MnNiB3O7 (Cmme)

The starting structure is that of CaAlB3O7 (Cmme), with Al replaced by Ni, and Ca replaced by Mn.

Method
VASP relaxed the atoms and the lattice in PBE+U, with PBE PAW potentials (B, O, Mn_pv, Ni_pv), a 520 eV cutoff, Gaussian smearing of 0.05 eV, U = 3.9 eV on Mn d, U = 6.2 eV on Ni d and 4×4×5 k-points along the computed cell's own vectors. r2SCAN was run once at that geometry, with no U, from the same starting spins. The spins are collinear and spin–orbit coupling is left out, so no moment has an orbital part. An atom's moment is the part within a sphere round it, so the atoms' moments needn't add up to the cell's. In a test, such moments on V to Ni lay typically 0.2 to 0.4 μB from measured ordered moments. In a test, a search of spin orders like the one below ended with antiparallel spins for three in four known antiferromagnets, and with parallel ones for seven in eight ferromagnets.

Computing times, on virtual CPUs of a shared server
Method | k-points | Work | Runs | Total CPU time
PBE+U (VASP) | 4×4×5 | 1 cell of 24 atoms, relaxed | 14 | 4.8 h
r2SCAN (VASP) | 4×4×5 | 1 cell of 24 atoms, fixed geometry | 1 | 30 min
A total includes any relaxation, mostly from another method's geometry, and further runs for band edges, spin states, other properties or references, whose cells and meshes can differ.

A machine-learned potential finds that the relaxed structure, once disturbed, distorts and gains about 29 meV per atom or more. In a metal, r2SCAN tends to overstate moments. The PBE+U formation energy is against the pure elements, each relaxed by the same method but with no U on Mn or Ni. It includes the fitted corrections of Wang et al. (2021) that the Materials Project uses: −0.687 eV for each O, −1.668 eV for each Mn and −2.541 eV for each Ni. In a test on known compounds, such values lay typically 0.05 eV per atom from measured enthalpies, and over 0.18 in one case of ten. It doesn't show whether the crystal is stable against other compounds.

Results
Property | Method and value
Net spin moment of the 24-atom cell | PBE+U gives 12.00 μB, r2SCAN gives 12.00 μB
Formation energy | PBE+U gives −2.288 eV/atom
Volume | PBE+U gives 8.65 Å³ per atom

In PBE+U the state given has parallel spins, and no gap or one of under 0.1 eV. Its spins started with sizes of 5 μB on Mn and 1 μB on Ni. The crystal was first relaxed from a start with parallel spins, and two other patterns of signs were then tried at that geometry. The first state is the one given. The nearest other had antiparallel spins that don't cancel, with a net moment of 8.00 μB for this cell, and lay 20 meV per atom of Mn or Ni above it. An order that wasn't tried may lie lower. The same was done from high starting moments on Ni, which ended 44 meV per atom higher, with up to 2.1 μB on Ni. The relaxation kept the symmetry of the atoms and their starting spins. Any distortions of under 0.02 Å were then averaged out.

Structure
The crystal is orthorhombic (Cmme). Its 24-atom cell in POSCAR format:
MnNiB3O7
1.0
3.9576 -5.8699 0
3.9576 5.8699 0
0 0 4.4657
B O Mn Ni
6 14 2 2
Direct
0.8628 0.1372 0.4532
0.3628 0.6372 0.5468
0.25 0.25 0.5
0.6372 0.3628 0.4532
0.1372 0.8628 0.5468
0.75 0.75 0.5
0.1397 0.8603 0.2259
0.6397 0.3603 0.7741
0.2759 0.4272 0.6919
0.5728 0.7241 0.6919
0.2241 0.0728 0.6919
0.7241 0.5728 0.3081
0.9272 0.7759 0.6919
0.8603 0.1397 0.7741
0.4272 0.2759 0.3081
0.75 0.25 0.3181
0.25 0.75 0.6819
0.7759 0.9272 0.3081
0.0728 0.2241 0.3081
0.3603 0.6397 0.2259
0 0.5 0
0.5 0 0
0.5 0.5 0
0 0 0

Spin moments in μB, in the same order of atoms:
PBE+U: 0.01 0.01 0.00 0.01 0.01 0.00 −0.12 −0.12 0.00 0.00 0.00 0.00 0.00 −0.12 0.00 −0.02 −0.02 0.00 0.00 −0.12 4.69 4.69 1.40 1.40
r2SCAN: 0.00 0.00 0.00 0.00 0.00 0.00 −0.04 −0.04 0.05 0.05 0.05 0.05 0.05 −0.04 0.05 0.01 0.01 0.05 0.05 −0.04 4.63 4.63 1.00 1.00